Relaxed structures from a DFT study of interstitial Cu in BeO (P63mc)

They can include metastable forms and reference structures, such as a clean host or a free molecule. Learned potentials proposed many of the starting structures, and made any amorphous part.

A periodic cell (Be52CuO52, charge -4, net moment 1 μB), relaxed in r2SCAN:
105
Lattice="6.7271 6.991 0 -2.6908 9.3213 0 4.0363 2.3303 8.741" pbc="T T T"
Be -0.019 10.833 0.024
Be 2.712 10.837 0.017
Be 5.403 10.836 0.016
Be 1.371 13.205 0.003
Be -0.082 1.421 0.05
Be 2.932 6.341 0.118
Be -1.948 8.677 0.292
O 3.967 7.38 0.794
Cu 5.434 6.402 1.512
O 1.493 8.516 1.613
O 4.115 13.143 1.637
O 1.353 3.852 1.674
O 0.03 6.202 1.658
O -1.171 8.499 1.725
O 6.801 8.687 1.741
O 0.019 10.812 1.671
O 2.718 10.91 1.658
O 5.419 10.931 1.68
O 1.308 13.095 1.652
O 2.59 6.015 1.766
Be 3.017 7.71 2.035
Be 0.151 7.747 2.147
Be 2.682 3.042 2.171
Be 1.312 5.384 2.212
Be 1.419 10.05 2.161
Be -1.357 10.053 2.208
Be 6.753 10.162 2.208
Be 2.706 12.482 2.165
Be 5.438 12.454 2.184
Be 4.181 14.691 2.237
Be 3.919 5.306 2.289
Be 4.062 10.298 2.344
O 4.132 8.829 2.393
Be 5.477 8.087 2.492
Be 5.389 6.238 3.635
O 2.7 3.075 3.831
O 0.065 7.761 3.834
O 1.401 10.08 3.817
O 2.704 12.476 3.821
O 1.32 5.422 3.871
O 3.96 5.376 3.922
O 2.7 7.702 3.92
O 8.102 7.745 3.85
O 6.732 10.128 3.865
O 5.426 12.48 3.851
O 4.132 14.704 3.889
O 4.047 10.346 3.995
O 5.472 7.827 4.077
Be 4.043 8.611 4.19
Be 1.351 3.893 4.343
Be 1.413 8.492 4.345
Be 0.034 10.832 4.315
Be 4.073 3.896 4.373
Be 2.701 6.205 4.414
Be 6.78 8.547 4.444
Be 2.699 10.954 4.411
Be 5.403 10.96 4.421
Be 4.053 13.218 4.409
Be 6.757 13.223 4.384
Be 5.418 15.503 4.371
O 8.08 10.89 5.938
O 6.762 17.823 5.925
O 4.108 3.88 5.962
O 1.364 8.489 5.974
O 4.037 8.562 6.046
O 6.784 8.552 6.021
O 2.692 10.903 6.015
O 5.38 10.929 6.003
O 6.745 13.2 6.041
O 5.413 15.496 6.004
O 2.7 6.182 6.069
O 4.047 13.187 6.055
O 5.402 6.197 6.198
Be 2.744 3.12 6.342
Be 1.415 10.037 6.436
Be 6.692 10.101 6.448
Be 8.074 7.73 6.498
Be 2.742 7.755 6.549
Be 4.092 5.432 6.581
Be 5.389 7.739 6.572
Be 4.041 10.081 6.606
Be 2.693 12.408 6.61
Be 5.388 12.432 6.588
Be 8.096 12.414 6.564
Be 6.752 14.748 6.561
Be 4.015 14.763 6.577
O 9.476 10.144 7.844
O 1.434 9.946 7.97
O 6.609 10.157 7.957
O 8.094 7.687 8.067
O 6.754 5.398 8.248
O 2.715 7.714 8.204
O 5.402 7.746 8.232
O 4.108 10.046 8.184
O 2.667 12.418 8.239
O 5.38 12.438 8.221
O 8.078 12.368 8.23
O 6.76 14.717 8.206
O 4.024 5.396 8.252
Be 9.532 8.51 8.345
Be 8.079 10.695 8.416
Be 5.389 6.215 8.723
Be 4.099 8.558 8.71
Be 5.37 10.834 8.684
Be 8.115 15.515 8.711
